Mo2P (I4/mcm)

This crystal was built from Mo2B (I4/mcm) by replacing B by P.

Our DFT code relaxed the cell in r2SCAN, with our DFT code's soft PAW datasets, plane waves to 500 eV, Gaussian smearing of 0.1 eV. That geometry also served for RPA@r2SCAN (VASP). A copy was also relaxed with the hybrid HSE06 (our DFT code) and PBEsol (our DFT code).

Computing times, on virtual CPUs of a shared Intel Xeon server
Method | k-points | One run
r2SCAN (our DFT code) | 10×10×10 | 80 s on 1 CPU
r2SCAN (GPAW) | 10×10×10 | not given
PBEsol (our DFT code) | 10×10×10 | 44 s on 1 CPU
r2SCAN (our DFT code, second run) | 10×10×10 | 27 s on 1 CPU
HSE06 (our DFT code) | 8×8×8 | 67 s on 4 CPUs
RPA@r2SCAN (VASP) | n/a | not given
PBEsol+DMFT (w2dynamics) | 12×12×12 | not given
One run is the wall time to compute the 6-atom cell from scratch, at fixed geometry with those k-points, plus any analysis of its bands, orbitals and charges, which differs between methods. The RPA's time for a cell covers about twenty starts of its program, on the primitive cell and several k-meshes, which count as one run. DMFT's k-points and times are for primitive cells, which can have fewer atoms, and one run covers its bands and all the iterations of its loop.

The formation energy's elemental references include orthorhombic P. The RPA's numerical error is about 5 meV per atom in a crystal with a clear gap and 15 in one without, or at times three times that, so it doesn't resolve smaller differences. HSE06 tends to make a metal's bands too wide and its moments too large, so a GGA is often nearer to measurement. The density of states is a broadened average over interpolated bands, and can be 20% or more from the value at the Fermi level itself.

The crystal is tetragonal, I4/mcm (No. 140), with a = 5.734 Å, c = 5.110 Å. Its sites are P 4a (0, 0, 1/4); Mo 8h (0.334, 0.166, 0).

At 0 K, PBEsol finds no imaginary vibration at the zone centre.

Property | Method and value
Formation energy (eV/atom) | r2SCAN gives −0.322, HSE06 gives −0.335, PBEsol gives −0.413, RPA@r2SCAN gives −0.306
Volume per atom (Å³) | r2SCAN gives 14.00, HSE06 gives 13.67, PBEsol gives 13.80
Bulk modulus (GPa) | HSE06 gives 285, PBEsol gives 257
Density of states at E_F (states/eV per atom) | r2SCAN gives 0.73, HSE06 gives 0.48, PBEsol gives 0.74
Shear modulus (GPa) | PBEsol gives 81
Debye temperature from elasticity (K) | PBEsol gives 419
Highest phonon at Γ (cm⁻¹) | HSE06 gives 417, PBEsol gives 401

It has no band gap in r2SCAN, and the states at the Fermi level are mainly Mo d. It has none in HSE06 either. Dynamical mean-field theory (PBEsol+DMFT in w2dynamics; U = 3.2 eV and J = 0.53 eV on Mo d; a static U of 2 eV on P p) describes the paramagnet at 600 K. Such results depend on U and J, and some true Mott insulators stay metals. The paramagnet is a Fermi liquid. It has a mass enhancement of 1.1 and no large unscreened d moment.